Relaxed structures: Nb2Pt

Hydrostatic pressure was applied to Nb2Pt. The atoms and the lattice relaxed at each pressure.

Nb2Pt (I4/mcm), relaxed in r2SCAN+SOC (our DFT code):
{"group": "I4/mcm", "cell": {"a": 6.39, "c": 5.199}, "sites": [["Nb", "8h", 0.1532, 0.3468, 0.5], ["Pt", "4a", 0, 0, 0.25]]}

Nb2Pt (I4/mcm), at 3 GPa, relaxed in r2SCAN (our DFT code):
{"group": "I4/mcm", "cell": {"a": 6.361, "c": 5.185}, "sites": [["Nb", "8h", 0.1525, 0.3475, 0.5], ["Pt", "4a", 0, 0, 0.25]]}

Nb2Pt (I4/mcm), at 3 GPa, relaxed in PBEsol (our DFT code):
{"group": "I4/mcm", "cell": {"a": 6.32, "c": 5.145}, "sites": [["Nb", "8h", 0.1522, 0.3478, 0.5], ["Pt", "4a", 0, 0, 0.25]]}

Nb2Pt (I4/mcm), at 3 GPa, relaxed in r2SCAN+SOC (our DFT code):
{"group": "I4/mcm", "cell": {"a": 6.361, "c": 5.179}, "sites": [["Nb", "8h", 0.1529, 0.3471, 0.5], ["Pt", "4a", 0, 0, 0.25]]}

Nb2Pt (I4/mcm), at 3 GPa, relaxed in HSE06 (our DFT code):
{"group": "I4/mcm", "cell": {"a": 6.339, "c": 5.163}, "sites": [["Nb", "8h", 0.1534, 0.3466, 0.5], ["Pt", "4a", 0, 0, 0.25]]}

Nb2Pt (I4/mcm), at 6 GPa, relaxed in r2SCAN (our DFT code):
{"group": "I4/mcm", "cell": {"a": 6.333, "c": 5.166}, "sites": [["Nb", "8h", 0.1523, 0.3477, 0.5], ["Pt", "4a", 0, 0, 0.25]]}

Nb2Pt (I4/mcm), at 6 GPa, relaxed in PBEsol (our DFT code):
{"group": "I4/mcm", "cell": {"a": 6.292, "c": 5.127}, "sites": [["Nb", "8h", 0.1519, 0.3481, 0.5], ["Pt", "4a", 0, 0, 0.25]]}

Nb2Pt (I4/mcm), at 6 GPa, relaxed in r2SCAN+SOC (our DFT code):
{"group": "I4/mcm", "cell": {"a": 6.333, "c": 5.16}, "sites": [["Nb", "8h", 0.1527, 0.3473, 0.5], ["Pt", "4a", 0, 0, 0.25]]}

Nb2Pt (I4/mcm), at 6 GPa, relaxed in HSE06 (our DFT code):
{"group": "I4/mcm", "cell": {"a": 6.313, "c": 5.144}, "sites": [["Nb", "8h", 0.1532, 0.3468, 0.5], ["Pt", "4a", 0, 0, 0.25]]}

Nb2Pt (I4/mcm), at 9 GPa, relaxed in r2SCAN (our DFT code):
{"group": "I4/mcm", "cell": {"a": 6.307, "c": 5.148}, "sites": [["Nb", "8h", 0.1521, 0.3479, 0.5], ["Pt", "4a", 0, 0, 0.25]]}

Nb2Pt (I4/mcm), at 9 GPa, relaxed in PBEsol (our DFT code):
{"group": "I4/mcm", "cell": {"a": 6.266, "c": 5.11}, "sites": [["Nb", "8h", 0.1516, 0.3484, 0.5], ["Pt", "4a", 0, 0, 0.25]]}

Nb2Pt (I4/mcm), at 9 GPa, relaxed in r2SCAN+SOC (our DFT code):
{"group": "I4/mcm", "cell": {"a": 6.307, "c": 5.142}, "sites": [["Nb", "8h", 0.1525, 0.3475, 0.5], ["Pt", "4a", 0, 0, 0.25]]}

Nb2Pt (I4/mcm), at 9 GPa, relaxed in HSE06 (our DFT code):
{"group": "I4/mcm", "cell": {"a": 6.287, "c": 5.127}, "sites": [["Nb", "8h", 0.153, 0.347, 0.5], ["Pt", "4a", 0, 0, 0.25]]}

Nb2Pt (I4/mcm), at 12 GPa, relaxed in r2SCAN (our DFT code):
{"group": "I4/mcm", "cell": {"a": 6.281, "c": 5.131}, "sites": [["Nb", "8h", 0.1518, 0.3482, 0], ["Pt", "4a", 0, 0, 0.25]]}

Nb2Pt (I4/mcm), at 12 GPa, relaxed in PBEsol (our DFT code):
{"group": "I4/mcm", "cell": {"a": 6.241, "c": 5.094}, "sites": [["Nb", "8h", 0.1514, 0.3486, 0.5], ["Pt", "4a", 0, 0, 0.25]]}

Nb2Pt (I4/mcm), at 12 GPa, relaxed in r2SCAN+SOC (our DFT code):
{"group": "I4/mcm", "cell": {"a": 6.281, "c": 5.125}, "sites": [["Nb", "8h", 0.1522, 0.3478, 0.5], ["Pt", "4a", 0, 0, 0.25]]}

Nb2Pt (I4/mcm), at 12 GPa, relaxed in HSE06 (our DFT code):
{"group": "I4/mcm", "cell": {"a": 6.263, "c": 5.11}, "sites": [["Nb", "8h", 0.1528, 0.3472, 0.5], ["Pt", "4a", 0, 0, 0.25]]}

Nb2Pt (I4/mcm), at 12 GPa, relaxed in AM05 (SIESTA):
{"group": "I4/mcm", "cell": {"a": 6.243, "c": 5.093}, "sites": [["Nb", "8h", 0.1514, 0.3486, 0.5], ["Pt", "4a", 0, 0, 0.25]]}
